Relaxed structures: Cd4ZnTe5

In Cd4ZnTe5, a fraction x of the Cd atoms was replaced by Hg. Every composition used one cell of 20 atoms with 8 of these sites, and the atoms and the lattice relaxed.

Cd4ZnTe5 (P1), relaxed in PBEsol (VASP):
20
Lattice="7.8441 -0.0013 0.0001 2.6118 -8.6604 -0.0011 -2.6278 1.5697 -9.6729" pbc="T T T"
Te -0.028 -4.734 -8.257
Te -1.334 -0.404 -8.256
Cd 2.591 -3.944 -7.656
Cd 1.285 0.386 -7.655
Te 3.895 -5.913 -6.141
Te 2.589 -1.583 -6.14
Cd 6.566 -5.11 -5.774
Cd 5.26 -0.78 -5.774
Te 7.974 -7.048 -4.314
Te 6.668 -2.718 -4.314
Zn 2.617 -6.295 -3.87
Zn 1.311 -1.965 -3.87
Te 2.555 -3.953 -2.585
Te 1.249 0.377 -2.585
Cd 6.49 -7.494 -1.965
Cd 5.184 -3.164 -1.965
Te 6.486 -5.134 -0.457
Te 5.18 -0.804 -0.456
Cd 1.306 -4.332 -0.097
Cd 0 -0.002 -0.097

Hg4ZnTe5 (P1), relaxed in PBEsol (VASP):
20
Lattice="7.8737 -0.0034 0.0034 2.624 -8.6801 -0.0051 -2.6422 1.5681 -9.7052" pbc="T T T"
Te -0.03 -4.752 -8.289
Te -1.342 -0.412 -8.287
Hg 2.595 -3.958 -7.676
Hg 1.283 0.383 -7.673
Te 3.915 -5.928 -6.156
Te 2.603 -1.588 -6.154
Hg 6.596 -5.123 -5.793
Hg 5.284 -0.783 -5.79
Te 8.01 -7.066 -4.323
Te 6.698 -2.726 -4.32
Zn 2.627 -6.311 -3.889
Zn 1.315 -1.971 -3.886
Te 2.562 -3.965 -2.607
Te 1.25 0.375 -2.604
Hg 6.506 -7.516 -1.971
Hg 5.194 -3.176 -1.968
Te 6.509 -5.148 -0.454
Te 5.197 -0.808 -0.452
Hg 1.312 -4.344 -0.111
Hg 0 -0.004 -0.108
